Relaxed structures: CsAlO2

One point defect at a time was put into CsAlO2: Al vacancy; Al interstitial. The perfect cell has 32 atoms. Its lattice was held, and the atoms relaxed.

CsAlO2 (Fd-3m), relaxed in PBE (Quantum ESPRESSO):
{"group": "Fd-3m", "origin": 2, "cell": {"a": 8.213}, "sites": [["Al", "8b", 0.125, 0.125, 0.625], ["Cs", "8a", 0.125, 0.125, 0.125], ["O", "16d", 0, 0, 0.5]]}

A neutral Al vacancy in CsAlO2 (Fd-3m), 32-atom cell, spin-polarized, relaxed in PBE (Quantum ESPRESSO):
31
Lattice="0 -8.2134 0 0 0 8.2134 -8.2134 0 0" pbc="T T T"
Al -0.099 -4.133 0.014
Cs -4.029 -4.12 0.26
O -7.368 -2.807 0.77
O -2.777 -7.398 0.972
O -5.065 -0.98 1.064
O -1.027 -5.009 1.245
Al -6.299 -1.924 1.89
Cs -6.175 -6.258 2.051
Al -1.935 -6.277 2.068
Cs -1.897 -2.072 2.17
O -5.667 -3.425 2.588
O -3.437 -5.701 2.812
O -7.16 -0.953 3.072
O -0.933 -7.116 3.241
Cs -4.14 -0.153 4.058
Al -8.093 -8.161 4.203
Cs -7.974 -4.146 4.211
O -2.788 -2.769 4.737
O -6.975 -7.182 5.169
O -0.787 -0.984 5.322
Cs -2.566 -5.677 5.676
O -5.369 -4.731 5.688
Al -1.966 -2.049 6.127
Cs -5.998 -2.087 6.252
Al -6.14 -6.176 6.356
O -1.149 -3.301 7.083
O -3.071 -1.138 7.167
O -4.98 -7.152 7.256
O -7.276 -5.337 7.444
Cs -0.162 -8.09 7.982
Al -3.996 -0.05 8.206

A neutral Al interstitial in CsAlO2 (Fd-3m), 32-atom cell, spin-polarized, relaxed in PBE (Quantum ESPRESSO):
33
Lattice="0 -8.2134 0 0 0 8.2134 -8.2134 0 0" pbc="T T T"
Al -4.138 -8.14 0.073
Cs -4.223 -4.306 0.285
O -0.998 -5.21 0.89
O -7.169 -3.009 0.96
O -3.141 -7.099 1.115
O -5.11 -1.027 1.1
Cs -6.725 -6.756 1.457
Al -1.935 -6.165 2.048
Cs -2.078 -1.891 1.973
Al -6.167 -2.075 2.088
O -0.998 -7.323 3.004
O -4.997 -3.104 3.119
O -2.679 -5.01 3.203
O -7.162 -1.144 3.218
Al -6.032 -4.762 3.452
Cs -4.223 -7.928 3.907
Al -3.806 -4.079 4.135
Al -8.21 -0.025 4.143
Cs -0.49 -3.764 4.45
O -4.997 -5.095 5.109
O -7.169 -7.253 5.205
O -1.124 -0.953 5.182
O -3.2 -2.943 5.271
Al -6.167 -6.125 6.139
Cs -5.86 -2.151 6.062
Cs -2.078 -6.241 6.323
Al -2.15 -1.963 6.25
O -7.162 -4.995 7.069
O -5.11 -7.114 7.187
O -1.124 -3.032 7.26
O -3.069 -0.914 7.299
Cs -0.043 -0.456 7.757
Al -8.21 -4.07 8.189
